Computed properties of Ca2MgNSb (P4/mmm)

The starting structure is a calculated one from the Alexandria database (agm001628714).

The geometry is from r2SCAN (VASP, 520 eV cutoff) under symmetry constraints. Values from PBEsol (Quantum ESPRESSO), the machine-learned potential SevenNet-0 and the hybrid HSE06 (VASP) follow a separate relaxation.

Computing times, on virtual CPUs of a shared Intel Xeon server
Method | k-points | One run
r2SCAN (VASP) | 5×5×6 | not given
PBEsol (Quantum ESPRESSO) | 5×5×6 | 78 s on 1 CPU
SCAN (VASP) | 5×5×6 | not given
SCAN+rVV10 (VASP) | 5×5×6 | not given
HSE06 (VASP) | 3×3×4 | not given
N12-SX (VASP) | 3×3×4 | not given
SevenNet-0 | n/a | under 1 s on 1 CPU
One run is the wall time to compute the 5-atom cell from scratch, at fixed geometry with those k-points, plus any analysis of its bands, orbitals and charges, which differs between methods. Semilocal runs correct the energies, forces and stresses of HSE06 (VASP) and N12-SX (VASP) for a coarse k-mesh, and a single run's time leaves them out.

The crystal is tetragonal (P4/mmm). Its primitive cell in extended XYZ format, in Å:
5
Lattice="4.9122 0 0 0 4.9122 0 0 0 4.3025" pbc="T T T"
N 0 0 2.151
Mg 0 0 0
Ca 0 2.456 2.151
Ca 2.456 0 2.151
Sb 2.456 2.456 0

Ca has 2 N at 2.46 and 4 Sb at 3.27 Å.

At 0 K, r2SCAN finds no imaginary vibration at the zone centre, though SevenNet-0 finds it unstable, with imaginary vibration in a supercell of 80 atoms (down to 54i cm⁻¹).

Property | r2SCAN | PBEsol | SevenNet-0 | HSE06
Formation energy (eV/atom) | −1.120 | −1.028 | −0.941 | −1.004
Volume per atom (Å³) | 20.76 | 20.20 | 20.99 | 20.72
Bulk modulus (GPa) | n/a | 68 | 69 | n/a
Shear modulus (GPa) | n/a | 56 | 35 | n/a
Debye temperature from elasticity (K) | n/a | 453 | 366 | n/a
Highest TO phonon at Γ (cm⁻¹) | 449 | 448 | 389 | n/a

It has no band gap in r2SCAN. It has none in N12-SX either.